Relaxed structures: MoWTe4

In a sheet of MoWTe4, every Te atom was replaced by S or Se. Each began in the structure of MoWTe4, and the atoms and the in-plane lattice relaxed within its symmetry.

A sheet of MoWTe4, relaxed in LDA (Quantum ESPRESSO):
6
Lattice="3.482 0 0 0 6.0325 0 0 0 16.6396" pbc="T T F"
Te 1.741 1 6.516
Te 0 4.025 6.515
W 0 2.014 8.32
Mo 1.741 5.024 8.32
Te 1.741 1 10.124
Te 0 4.025 10.125
